BeCd2S2Se (I-4m2)

BeCd2S2Se was built from MgCd2S2Se (I-4m2; itself made from CdS by substitution) by replacing Mg by Be.

Method
Structure relaxed by r2SCAN in the program VASP. Also run on that structure: the hybrid HSE06 (VASP). Relaxed separately: PBEsol (VASP).

Computing times, on virtual CPUs of a shared Intel Xeon server
Method | k-points | One run
r2SCAN (VASP) | 6×6×6 | 76 s on 1 CPU
PBEsol (VASP) | 6×6×6 | 28 s on 1 CPU
HSE06 (VASP) | 4×4×4 | 2.6 min on 8 CPUs
PBE0 (VASP) | 4×4×4 | 2.5 min on 8 CPUs
One run is the wall time to compute the 6-atom cell from scratch, at fixed geometry with those k-points, plus any analysis of its bands, orbitals and charges, which differs between methods.

The formation energy's elemental references include the S8 molecule. The thermal expansion is from quasi-harmonic theory to first order, for the perfect crystal. Against 74 measured crystals, r2SCAN's mean coefficient was typically 10% off, and one time in ten 30% or more. PBEsol's was no worse, at 9% and 21%. The phonons were computed in supercells, with k-meshes of their own. The learned potential's expansion is only a rough guide: typically 10% off PBEsol's, and at times a third or more.

Structure
The crystal is tetragonal (I-4m2). Its primitive cell in extended XYZ format, in Å:
6
Lattice="0 -3.8986 0 -3.8986 0 0 1.9493 -1.9493 -8.7974" pbc="T T T"
Be 0 0 0
S -1.949 -3.899 -7.75
S -1.949 -3.899 -1.048
Se 0 -1.949 -4.399
Cd -1.949 -1.949 -2.661
Cd 0 -3.899 -6.136

Stability
At 0 K, r2SCAN finds no imaginary vibration at the zone centre.

Properties
Property | Method and value
Band gap (eV) | r2SCAN gives 1.79, HSE06 gives 2.31, PBEsol gives 1.26
Formation energy (eV/atom) | r2SCAN gives −0.810, PBEsol gives −0.653
Volume per atom (Å³) | r2SCAN gives 22.29, PBEsol gives 21.77
Mean linear thermal expansion coefficient at 300 K (10⁻⁶/K) | r2SCAN gives 6.11, PBEsol gives 5.39

In r2SCAN the gap is direct; the valence edge is mainly Se p and S p; the conduction edge is mainly Cd s and S s. PBE0 typically makes a semiconductor's gap 0.5 eV too wide. The hybrid PBE0 in the program VASP disagrees on the band gap, giving 2.97 eV.